Relaxed structures: Ga5AlP3As3

In Ga5AlP3As3, every P atom was replaced by N or Sb. Each began in the structure of Ga5AlP3As3, and the atoms and the lattice relaxed within its symmetry.

Ga5AlP3As3 (P3m1), relaxed in PBEsol (VASP):
{"group": "P3m1", "cell": {"a": 3.928, "c": 19.242}, "sites": [["Al", "1a", 0, 0, 0.4975], ["As", "1a", 0, 0, 0.1295], ["As", "1b", "1/3", "2/3", 0.787], ["As", "1c", "2/3", "1/3", 0.9582], ["Ga", "1a", 0, 0, 0.0024], ["Ga", "1b", "1/3", "2/3", 0.1739], ["Ga", "1b", "1/3", "2/3", 0.6597], ["Ga", "1c", "2/3", "1/3", 0.3354], ["Ga", "1c", "2/3", "1/3", 0.8311], ["P", "1a", 0, 0, 0.6206], ["P", "1b", "1/3", "2/3", 0.2962], ["P", "1c", "2/3", "1/3", 0.4584]]}

Ga5AlN3As3 (P3m1), relaxed in PBEsol (VASP):
{"group": "P3m1", "cell": {"a": 3.57, "c": 17.857}, "sites": [["Al", "1a", 0, 0, 0.488], ["As", "1a", 0, 0, 0.1501], ["As", "1b", "1/3", "2/3", 0.7606], ["As", "1c", "2/3", "1/3", 0.9555], ["Ga", "1a", 0, 0, 0.0161], ["Ga", "1b", "1/3", "2/3", 0.2119], ["Ga", "1b", "1/3", "2/3", 0.6229], ["Ga", "1c", "2/3", "1/3", 0.3508], ["Ga", "1c", "2/3", "1/3", 0.8205], ["N", "1a", 0, 0, 0.5936], ["N", "1b", "1/3", "2/3", 0.32], ["N", "1c", "2/3", "1/3", 0.46]]}

Ga5AlSb3As3 (P3m1), relaxed in r2SCAN (VASP):
{"group": "P3m1", "cell": {"a": 4.187, "c": 20.511}, "sites": [["Al", "1a", 0, 0, 0.5051], ["As", "1a", 0, 0, 0.1152], ["As", "1b", "1/3", "2/3", 0.8017], ["As", "1c", "2/3", "1/3", 0.9584], ["Ga", "1a", 0, 0, 0.9952], ["Ga", "1b", "1/3", "2/3", 0.1518], ["Ga", "1b", "1/3", "2/3", 0.6824], ["Ga", "1c", "2/3", "1/3", 0.3281], ["Ga", "1c", "2/3", "1/3", 0.8385], ["Sb", "1a", 0, 0, 0.6351], ["Sb", "1b", "1/3", "2/3", 0.2815], ["Sb", "1c", "2/3", "1/3", 0.457]]}
